PdCo7Ge4 (P-3m1)

PdCo7Ge4 was built from PtNi7Ge4 (P-3m1; itself made from Ni2Ge by substitution) by replacing Pt by Pd, then replacing Ni by Co.

Method
Structure relaxed by PBEsol in our DFT code. Also run on that structure: the hybrid HSE06 (our DFT code) and r2SCAN (VASP). Relaxed separately: the machine-learned potential MACE-MPA-0.

Computing times, on virtual CPUs of a shared AMD EPYC server
Method | k-points | One run
PBEsol (our DFT code) | 9×9×3 | 33 s on 1 CPU
r2SCAN (VASP) | 9×9×3 | not given
HSE06 (our DFT code) | 9×9×3 | 63 s on 8 CPUs
HISS (our DFT code) | 9×9×3 | 82 s on 8 CPUs
MACE-MPA-0 | n/a | under 1 s on 1 CPU
One run is the wall time to compute the 12-atom cell from scratch, at fixed geometry with those k-points, plus any analysis of its bands, orbitals and charges, which differs between methods.

A machine-learned potential finds that this structure, once disturbed, distorts and gains at least 48 meV per atom. The properties listed below are for a state with no moment on Co. HSE06 tends to make a metal's bands too wide and its moments too large, so a GGA is often nearer to measurement. The density of states is a broadened average over interpolated bands, and can be 20% or more from the value at the Fermi level itself.

Structure
The crystal is trigonal (P-3m1). Its primitive cell in extended XYZ format, in Å:
12
Lattice="3.9705 0 0 -1.9852 3.4386 0 0 0 10.1302" pbc="T T T"
Co 1.985 1.146 1.354
Co 0 2.292 3.954
Co 0 0 2.653
Co 1.985 1.146 6.176
Co 0 2.292 8.776
Co 0 0 5.065
Co 0 0 7.478
Ge 1.985 1.146 3.743
Ge 0 2.292 1.447
Ge 1.985 1.146 8.684
Ge 0 2.292 6.387
Pd 0 0 0

Stability
At 0 K, MACE-MPA-0 finds it unstable, with imaginary vibration in a supercell of 48 atoms (down to 26i cm⁻¹).

Properties
Property | Method and value
Formation energy (eV/atom) | PBEsol gives −0.187, MACE-MPA-0 gives −0.132
Volume per atom (Å³) | PBEsol gives 11.53, MACE-MPA-0 gives 12.10
Bulk modulus (GPa) | MACE-MPA-0 gives 172
Density of states within 0.4 eV of E_F (states/eV per atom) | PBEsol gives 1.11, HSE06 gives 0.48, r2SCAN gives 0.94

It has no band gap in PBEsol, and the states at the Fermi level are mainly Co d. It has none in HSE06 or HISS either.